Crystal record: Ni4InSb (Cmcm)

The starting structure is a calculated one from the Alexandria database (agm005917509).

r2SCAN: meta-GGA DFT (VASP), gave the structure
PBEsol: plane-wave DFT (VASP), relaxed for itself
MACE-MPA-0: machine-learned potential, relaxed for itself

Computing times, on virtual CPUs of a shared Intel Xeon server
Method | k-points | One run
r2SCAN (VASP) | 8×6×8 | not given
PBEsol (VASP) | 8×6×8 | not given
v2-sregTM (VASP) | 8×6×8 | not given
MACE-MPA-0 | n/a | under 1 s on 1 CPU
PBEsol+DMFT (w2dynamics) | 10×8×10 | 20 min on 16 CPUs
One run is the wall time to compute the 12-atom cell from scratch, at fixed geometry with those k-points, plus any analysis of its bands, orbitals and charges, which differs between methods. DMFT's k-points and times are for primitive cells, which can have fewer atoms, and one run covers its bands and all the iterations of its loop.

The properties listed below are for a state with no moment on Ni. The density of states is a broadened average over interpolated bands, and can be 20% or more from the value at the Fermi level itself.

Method | Formation energy (eV/atom) | Volume per atom (Å³) | Bulk modulus (GPa) | Density of states within 0.4 eV of E_F (states/eV per atom)
r2SCAN | −0.154 | 14.05 | n/a | 0.63
PBEsol | −0.203 | 13.87 | n/a | 0.65
MACE-MPA-0 | −0.166 | 14.48 | 132 | n/a

It has no band gap in r2SCAN, and the states at the Fermi level are mainly Ni d. Dynamical mean-field theory (PBEsol+DMFT in w2dynamics; U = 8.5 eV and J = 0.93 eV on Ni d; a static U of 2 eV on Sb p) describes the paramagnet at 600 K. Such results depend on U and J, and some true Mott insulators stay metals. The paramagnet is a Fermi liquid. It has a mass enhancement of 1.4 and no large unscreened d moment.

At 0 K, MACE-MPA-0 finds no imaginary vibration in a supercell of 48 atoms.

Orthorhombic, Cmcm (No. 63), with a = 3.744 Å, b = 17.543 Å, c = 5.134 Å
Ni 4a (0, 0, 0), 4c (0, 0.5704, 1/4), 8f (0, 0.1419, 0.014)
In 4c (0, 0.7291, 1/4)
Sb 4c (0, 0.4195, 1/4)